Relaxed structures: BaPd6Ge4

One point defect at a time was put into BaPd6Ge4: Ge vacancy (9-fold site); Ge vacancy (10-fold site); Ge interstitial. The perfect cell has 33 atoms. Its lattice was held, and the atoms relaxed.

BaPd6Ge4 (P-6m2), relaxed in r2SCAN:
{"group": "P-6m2", "cell": {"a": 7.289, "c": 4.137}, "sites": [["Ba", "1a", 0, 0, 0], ["Ge", "1c", "1/3", "2/3", 0], ["Ge", "3k", 0.4047, 0.2023, 0.5], ["Pd", "3j", 0.5351, 0.0702, 0], ["Pd", "3k", 0.2044, 0.4088, 0.5]]}

BaPd6Ge4 (P-6m2), relaxed in PBEsol:
{"group": "P-6m2", "cell": {"a": 7.261, "c": 4.06}, "sites": [["Ba", "1a", 0, 0, 0], ["Ge", "1c", "1/3", "2/3", 0], ["Ge", "3k", 0.3988, 0.1994, 0.5], ["Pd", "3j", 0.5352, 0.0704, 0], ["Pd", "3k", 0.2042, 0.4084, 0.5]]}

A neutral Ge vacancy (9-fold site) in BaPd6Ge4 (P-6m2), 33-atom cell, relaxed in r2SCAN:
{"group": "R32", "cell": {"a": 12.625, "c": 12.412}, "sites": [["Ba", "9e", 0, 0.665, 0.5], ["Ge", "6c", 0, 0, 0.1693], ["Ge", "9d", 0, 0.463, 0], ["Ge", "18f", 0.0022, 0.4641, 0.3309], ["Pd", "9d", 0, 0.871, 0], ["Pd", "9e", 0, 0.2016, 0.5], ["Pd", "18f", 0.0009, 0.8727, 0.3362], ["Pd", "18f", 0.0013, 0.2011, 0.8329]]}

A neutral Ge vacancy (9-fold site) in BaPd6Ge4 (P-6m2), 33-atom cell, relaxed in PBEsol:
{"group": "R32", "cell": {"a": 12.577, "c": 12.181}, "sites": [["Ba", "9d", 0, 0.6644, 0], ["Ge", "6c", 0, 0, 0.3293], ["Ge", "9e", 0, 0.4659, 0.5], ["Ge", "18f", 0.0017, 0.4663, 0.8309], ["Pd", "9d", 0, 0.2007, 0], ["Pd", "9e", 0, 0.8712, 0.5], ["Pd", "18f", 0.0007, 0.873, 0.8388], ["Pd", "18f", 0.001, 0.2012, 0.3323]]}

A neutral Ge vacancy (10-fold site) in BaPd6Ge4 (P-6m2), 33-atom cell, relaxed in r2SCAN:
32
Lattice="7.289 0 4.1374 -3.6445 6.3124 4.1374 -3.6445 -6.3124 4.1374" pbc="T T T"
Pd -1.416 -3.358 4.122
Pd 1.446 -3.317 4.116
Ge -3.633 -2.123 4.15
Ge 3.627 -2.094 4.137
Ba 0.01 -0.006 4.137
Pd -2.202 2.946 4.132
Pd 3.595 0.406 4.159
Pd 2.2 2.906 4.153
Pd -1.361 5.062 6.143
Ge -1.346 -5.03 6.185
Pd -3.62 -3.751 6.203
Pd 3.795 -3.655 6.199
Ge 0.038 -2.632 6.227
Pd -5.056 -1.289 6.206
Pd -2.206 -1.302 6.209
Pd 5.098 -1.216 6.191
Ge 2.171 1.209 6.247
Ge -5.036 1.275 6.202
Ge -2.254 1.278 6.211
Ge 5.055 1.313 6.202
Pd -0.043 2.506 6.221
Ge 3.667 3.724 6.21
Ge -3.606 3.828 6.165
Pd 1.419 4.854 6.214
Pd 2.225 -1.353 6.27
Ba 3.475 -6.185 8.141
Pd 1.433 -3.337 8.299
Ge -3.623 -2.104 8.262
Pd -3.683 0.427 8.25
Pd 3.637 0.434 8.28
Pd 2.215 2.929 8.275
Ba -0.195 0.083 8.409

A neutral Ge vacancy (10-fold site) in BaPd6Ge4 (P-6m2), 33-atom cell, relaxed in PBEsol:
32
Lattice="7.2612 0 4.0603 -3.6306 6.2884 4.0603 -3.6306 -6.2884 4.0603" pbc="T T T"
Pd -1.407 -3.351 4.046
Pd 1.44 -3.319 4.044
Ge -3.615 -2.112 4.073
Ge 3.611 -2.085 4.06
Ba 0.01 -0.006 4.06
Pd -3.634 0.436 4.065
Pd 3.594 0.413 4.076
Pd -2.195 2.929 4.055
Pd 2.199 2.894 4.075
Pd -1.367 5.032 6.032
Ge -1.368 -5.035 6.069
Pd -3.602 -3.742 6.086
Pd 3.751 -3.651 6.086
Ge 0.046 -2.586 6.111
Pd -5.034 -1.286 6.09
Pd -2.191 -1.298 6.094
Pd 2.22 -1.331 6.148
Pd 5.073 -1.221 6.077
Ge 2.139 1.197 6.127
Ge -5.045 1.254 6.091
Ge -2.217 1.259 6.096
Ge 5.063 1.29 6.085
Pd -0.036 2.506 6.104
Ge 3.653 3.742 6.09
Ge -3.598 3.837 6.054
Pd 1.406 4.866 6.095
Ba 3.461 -6.167 7.985
Pd 1.435 -3.339 8.136
Ge -3.609 -2.101 8.107
Pd -3.652 0.427 8.105
Pd 2.205 2.919 8.121
Ba -0.19 0.086 8.256

A neutral Ge interstitial in BaPd6Ge4 (P-6m2), 33-atom cell, relaxed in r2SCAN:
34
Lattice="7.289 0 4.1374 -3.6445 6.3124 4.1374 -3.6445 -6.3124 4.1374" pbc="T T T"
Pd -2.011 2.88 3.927
Ge 2.78 -1.2 3.973
Ba -0.126 0.008 4.047
Pd -1.485 -3.365 4.125
Ge -3.59 -2.016 4.105
Pd 3.773 0.896 4.106
Pd -1.588 4.924 5.839
Pd 4.911 -1.316 5.934
Pd -0.054 2.53 5.968
Ge -1.455 -5.088 6.138
Ge 1.319 -5.071 6.086
Pd -3.596 -3.715 6.112
Pd -2.241 -1.246 6.145
Ge -2.264 1.323 6.092
Ge 2.174 1.303 6.145
Ge 3.638 3.835 6.136
Ge -0.028 -2.55 6.199
Pd -5.057 -1.184 6.178
Ge 5.099 1.305 6.155
Ge -5.176 1.356 6.153
Ge -3.774 3.75 6.204
Pd 2.122 -1.24 6.323
Pd 1.275 4.983 6.357
Pd 3.428 -3.766 6.452
Pd -1.46 -3.246 8.239
Ge -3.583 -2.029 8.186
Ba -0.098 -0.042 8.244
Pd 3.707 0.43 8.19
Pd -3.698 0.468 8.165
Pd -2.314 2.92 8.214
Pd 2.621 2.891 8.184
Ge 0.309 3.08 8.317
Pd 1.447 -3.109 8.364
Ba -0.062 0.012 12.351

A neutral Ge interstitial in BaPd6Ge4 (P-6m2), 33-atom cell, relaxed in PBEsol:
34
Lattice="7.2612 0 4.0603 -3.6306 6.2884 4.0603 -3.6306 -6.2884 4.0603" pbc="T T T"
Ge 2.734 -1.196 3.901
Pd -2.019 2.875 3.856
Ge -3.566 -1.992 4.029
Ba -0.132 0.007 3.968
Pd 3.769 0.868 4.029
Pd -1.469 -3.35 4.052
Pd -1.58 4.924 5.697
Pd 4.875 -1.316 5.76
Pd -0.056 2.517 5.831
Ge -1.468 -5.077 6.034
Ge 1.355 -5.071 5.974
Pd -3.583 -3.697 5.998
Pd -2.221 -1.235 6.031
Ge -5.172 1.339 6.028
Ge -2.236 1.308 5.982
Ge 2.144 1.286 6.031
Ge 5.107 1.287 6.038
Ge 3.626 3.851 6.023
Ge -0.027 -2.519 6.08
Pd -5.035 -1.183 6.064
Ge -3.756 3.78 6.088
Pd 2.111 -1.235 6.23
Pd 1.256 4.951 6.302
Pd 3.433 -3.759 6.364
Ge -3.549 -2.021 8.032
Pd 3.673 0.45 8.04
Pd -3.677 0.474 8.01
Pd 2.595 2.902 8.032
Pd -1.446 -3.261 8.082
Ba -0.102 -0.046 8.093
Pd -2.298 2.913 8.061
Pd 1.439 -3.115 8.205
Ge 0.29 3.037 8.161
Ba -0.051 0.018 12.121
